Crystal record: K2Cr4O9 (P42/m)

The starting structure is that of Rb2V4O9 (P42/m), with V replaced by Cr, and Rb replaced by K.

VASP relaxed the atoms and the lattice in PBE+U, with PBE PAW potentials (O, K_sv, Cr_pv), a 520 eV cutoff, Gaussian smearing of 0.05 eV, U = 3.7 eV on Cr d and 4×4×2 k-points along the computed cell's own vectors. r2SCAN was run once at that geometry, with no U, from the same starting spins. Its potential for Cr has the 3p shell in the core. The spins are collinear and spin–orbit coupling is left out, so no moment has an orbital part. An atom's moment is the part within a sphere round it, so the atoms' moments needn't add up to the cell's. In a test, such moments on V to Ni lay typically 0.2 to 0.4 μB from measured ordered moments. In a test, a search of spin orders like the one below ended with antiparallel spins for three in four known antiferromagnets, and with parallel ones for seven in eight ferromagnets.

Computing times, on virtual CPUs of a shared Intel Xeon server
Method | k-points | Work | Runs | Total CPU time
PBE+U (VASP) | 4×4×2 | 1 cell of 30 atoms, relaxed | 9 | 6.5 h
r2SCAN (VASP) | 4×4×2 | 1 cell of 30 atoms, fixed geometry | 1 | 1.8 h
A total includes any relaxation, mostly from another method's geometry, and further runs for band edges, spin states, other properties or references, whose cells and meshes can differ.

A machine-learned potential finds that the relaxed structure, once disturbed, distorts and gains about 21 meV per atom or more. The PBE+U formation energy is against the pure elements, each relaxed by the same method but with no U on Cr. It includes the fitted corrections of Wang et al. (2021) that the Materials Project uses: −0.687 eV for each O and −1.999 eV for each Cr. In a test on known compounds, such values lay typically 0.05 eV per atom from measured enthalpies, and over 0.18 in one case of ten. It doesn't show whether the crystal is stable against other compounds.

Property | Method and value
Net spin moment of the 30-atom cell | PBE+U gives 0.00 μB, r2SCAN gives 0.01 μB
Formation energy | PBE+U gives −1.931 eV/atom
Volume | PBE+U gives 16.08 Å³ per atom

In PBE+U the state given has antiparallel spins that cancel, and a gap at the computed k-points. Its spins started with sizes of 4 μB on Cr. The crystal was first relaxed from a start with parallel spins, and two other patterns of signs were then tried at that geometry. The lower lay 2 meV per atom of Cr below the first state, so it was relaxed in its turn and is the one given. The first had parallel spins, with a net moment of 16.00 μB for this cell. So small a difference leaves the true order open. The relaxation kept the symmetry of the atoms and their starting spins. Any distortions of under 0.02 Å were then averaged out.

The crystal is tetragonal (P42/m). Its 30-atom cell in extended XYZ format, in Å:
30
Lattice="5.7805 0 0 0 5.7805 0 0 0 14.4401" pbc="T T T"
O 0 0 3.61
O 0 0 10.83
O 1.284 1.305 1.41
O 4.475 1.284 8.63
O 1.305 4.496 8.63
O 4.496 4.475 1.41
O 4.496 4.475 13.03
O 1.305 4.496 5.81
O 4.475 1.284 5.81
O 1.284 1.305 13.03
O 1.06 2.148 4.202
O 3.633 1.06 11.422
O 2.148 4.72 11.422
O 4.72 3.633 4.202
O 4.72 3.633 10.238
O 2.148 4.72 3.018
O 3.633 1.06 3.018
O 1.06 2.148 10.238
K 1.456 1.325 7.22
K 4.455 1.456 0
K 1.325 4.325 0
K 4.325 4.455 7.22
Cr 1.669 0.825 2.968
Cr 4.955 1.669 10.188
Cr 0.825 4.111 10.188
Cr 4.111 4.955 2.968
Cr 4.111 4.955 11.472
Cr 0.825 4.111 4.252
Cr 4.955 1.669 4.252
Cr 1.669 0.825 11.472

Spin moments in μB, in the same order of atoms:
PBE+U: −0.04 0.04 −0.09 0.09 0.09 −0.09 0.09 −0.09 −0.09 0.09 −0.07 0.07 0.07 −0.07 0.07 −0.07 −0.07 0.07 0.00 0.00 0.00 0.00 2.13 −2.13 −2.13 2.13 −2.13 2.13 2.13 −2.13
r2SCAN: −0.01 0.01 −0.04 0.04 0.04 −0.04 0.04 −0.04 −0.04 0.04 −0.05 0.05 0.05 −0.05 0.05 −0.05 −0.05 0.05 0.00 0.00 0.00 0.00 2.02 −2.02 −2.02 2.02 −2.02 2.02 2.02 −2.02